Trigonal IrRhCoCu from first principles

The starting structure is that of RhCo3 (P-6m2), with 1/3 of the Co replaced by Ir and 1/3 of the Co replaced by Cu in one ordered arrangement.

How was it computed?
Structure relaxed by r2SCAN in the program VASP. Relaxed separately: PBEsol (GPAW) and the machine-learned potential SevenNet-l3i5.

Computing times, on virtual CPUs of a shared Intel Xeon server
Method | k-points | One run
r2SCAN (VASP) | 18×18×5 | not given
r2SCAN (GPAW) | 18×18×5 | 7.8 min on 8 CPUs
PBEsol (GPAW) | 18×18×5 | 2.9 min on 8 CPUs
revTPSS (VASP) | 18×18×5 | not given
SevenNet-l3i5 | n/a | under 1 s on 1 CPU
One run is the wall time to compute the 4-atom cell from scratch, at fixed geometry with those k-points, plus any analysis of its bands, orbitals and charges, which differs between methods.

r2SCAN tends to overstate a metal's moments. Bulk IrRhCoCu was computed with parallel spins. At its relaxed geometry under PBEsol, the lower of two antiparallel starts ends within 15 meV per magnetic atom, so the true order is left open.

Where are the atoms?
data_IrRhCoCu
_symmetry_space_group_name_H-M 'P3m1'
_symmetry_Int_Tables_number 156
_cell_length_a 2.666
_cell_length_b 2.666
_cell_length_c 8.42
_cell_angle_alpha 90
_cell_angle_beta 90
_cell_angle_gamma 120
loop_
_atom_site_label
_atom_site_fract_x
_atom_site_fract_y
_atom_site_fract_z
Co1 0 0 0.2515
Cu1 0 0 0.7485
Rh1 0.3333 0.6667 0.4927
Ir1 0.3333 0.6667 0.0073

What is known of its stability?
At 0 K, SevenNet-l3i5 finds it unstable, with imaginary vibration in a supercell of 64 atoms (down to 49i cm⁻¹).

What does the calculation predict?
Property | Method and value
Formation energy (eV/atom) | r2SCAN gives 0.017, PBEsol gives 0.070, SevenNet-l3i5 gives 0.011
Spin moment per atom (μB) | r2SCAN gives 0.82, PBEsol gives 0.68
Volume per atom (Å³) | r2SCAN gives 12.96, PBEsol gives 12.72, SevenNet-l3i5 gives 13.09
Bulk modulus (GPa) | SevenNet-l3i5 gives 197

It has no band gap in r2SCAN, and the states at the Fermi level are mainly Ir d, Co d and Rh d.